Relaxed structures: KLaZrTiO6

Biaxial strain was applied to KLaZrTiO6 in the (001) plane. Positive strain is tensile. The atoms and the rest of the lattice relaxed, so that the only stress is the imposed one.

KLaZrTiO6 (I-4), -1.5% biaxial strain in the (001) plane, relaxed in r2SCAN (VASP):
{"group": "I-4", "cell": {"a": 5.538, "c": 8.245}, "sites": [["K", "2a", 0, 0, 0], ["La", "2b", 0, 0, 0.5], ["O", "4f", 0, 0.5, 0.0061], ["O", "8g", 0.1893, 0.7943, 0.2689], ["Ti", "2c", 0, 0.5, 0.25], ["Zr", "2d", 0, 0.5, 0.75]]}

KLaZrTiO6 (I-4), -1.5% biaxial strain in the (001) plane, relaxed in PBEsol (GPAW):
{"group": "I-4", "cell": {"a": 5.502, "c": 8.211}, "sites": [["K", "2a", 0, 0, 0], ["La", "2b", 0, 0, 0.5], ["O", "4f", 0, 0.5, 0.0056], ["O", "8g", 0.188, 0.7965, 0.2693], ["Ti", "2c", 0, 0.5, 0.25], ["Zr", "2d", 0, 0.5, 0.75]]}

KLaZrTiO6 (I-4), +1.5% biaxial strain in the (001) plane, relaxed in r2SCAN (VASP):
{"group": "I-4", "cell": {"a": 5.706, "c": 8.069}, "sites": [["K", "2a", 0, 0, 0], ["La", "2b", 0, 0, 0.5], ["O", "4f", 0, 0.5, 0.0075], ["O", "8g", 0.1969, 0.7886, 0.2684], ["Ti", "2c", 0, 0.5, 0.25], ["Zr", "2d", 0, 0.5, 0.75]]}

KLaZrTiO6 (I-4), +1.5% biaxial strain in the (001) plane, relaxed in PBEsol (GPAW):
{"group": "I-4", "cell": {"a": 5.67, "c": 8.037}, "sites": [["K", "2a", 0, 0, 0], ["La", "2b", 0, 0, 0.5], ["O", "4f", 0, 0.5, 0.007], ["O", "8g", 0.1957, 0.7906, 0.2689], ["Ti", "2c", 0, 0.5, 0.25], ["Zr", "2d", 0, 0.5, 0.75]]}

KLaZrTiO6 (I-4), +3% biaxial strain in the (001) plane, relaxed in r2SCAN (VASP):
{"group": "I-4", "cell": {"a": 5.791, "c": 7.997}, "sites": [["K", "2a", 0, 0, 0], ["La", "2b", 0, 0, 0.5], ["O", "4f", 0, 0.5, 0.0081], ["O", "8g", 0.1997, 0.7869, 0.2684], ["Ti", "2c", 0, 0.5, 0.25], ["Zr", "2d", 0, 0.5, 0.75]]}

KLaZrTiO6 (I-4), +3% biaxial strain in the (001) plane, relaxed in PBEsol (GPAW):
{"group": "I-4", "cell": {"a": 5.754, "c": 7.966}, "sites": [["K", "2a", 0, 0, 0], ["La", "2b", 0, 0, 0.5], ["O", "4f", 0, 0.5, 0.0076], ["O", "8g", 0.1986, 0.7888, 0.2689], ["Ti", "2c", 0, 0.5, 0.25], ["Zr", "2d", 0, 0.5, 0.75]]}

KLaZrTiO6 (I-4), +3% biaxial strain in the (001) plane, other dimensions held, relaxed in r2SCAN (VASP):
{"group": "I-4", "cell": {"a": 5.791, "c": 8.151}, "sites": [["K", "2a", 0, 0, 0], ["La", "2b", 0, 0, 0.5], ["O", "4f", 0, 0.5, 0.0076], ["O", "8g", 0.1982, 0.7878, 0.2694], ["Ti", "2c", 0, 0.5, 0.25], ["Zr", "2d", 0, 0.5, 0.75]]}

KLaZrTiO6 (I-4), +3% biaxial strain in the (001) plane, other dimensions held, relaxed in PBEsol (GPAW):
{"group": "I-4", "cell": {"a": 5.754, "c": 8.118}, "sites": [["K", "2a", 0, 0, 0], ["La", "2b", 0, 0, 0.5], ["O", "4f", 0, 0.5, 0.0071], ["O", "8g", 0.1972, 0.7897, 0.27], ["Ti", "2c", 0, 0.5, 0.25], ["Zr", "2d", 0, 0.5, 0.75]]}
